Relaxed structures: WCrS4

One point defect at a time was put into WCrS4: S vacancy (next to 3 Cr); Cr-on-W antisite. The perfect cell has 24 atoms. Its lattice was held, and the atoms relaxed.

A neutral S vacancy (next to 3 Cr) in WCrS4 (P-6m2), 24-atom cell, spin-polarized, relaxed in rVV10 (doubtful):
{"group": "P3m1", "cell": {"a": 6.311, "c": 12.318}, "sites": [["Cr", "1c", "2/3", "1/3", 0.0018], ["Cr", "3d", 0.1806, 0.3613, 0.9952], ["S", "1a", 0, 0, 0.9051], ["S", "1c", "2/3", "1/3", 0.3696], ["S", "1c", "2/3", "1/3", 0.6299], ["S", "3d", 0.0002, 0.5001, 0.1201], ["S", "3d", 0.1664, 0.3327, 0.3696], ["S", "3d", 0.1666, 0.3331, 0.6304], ["S", "3d", 0.5025, 0.005, 0.8763], ["W", "1a", 0, 0, 0.5002], ["W", "3d", 0.0001, 0.5001, 0.5]]}
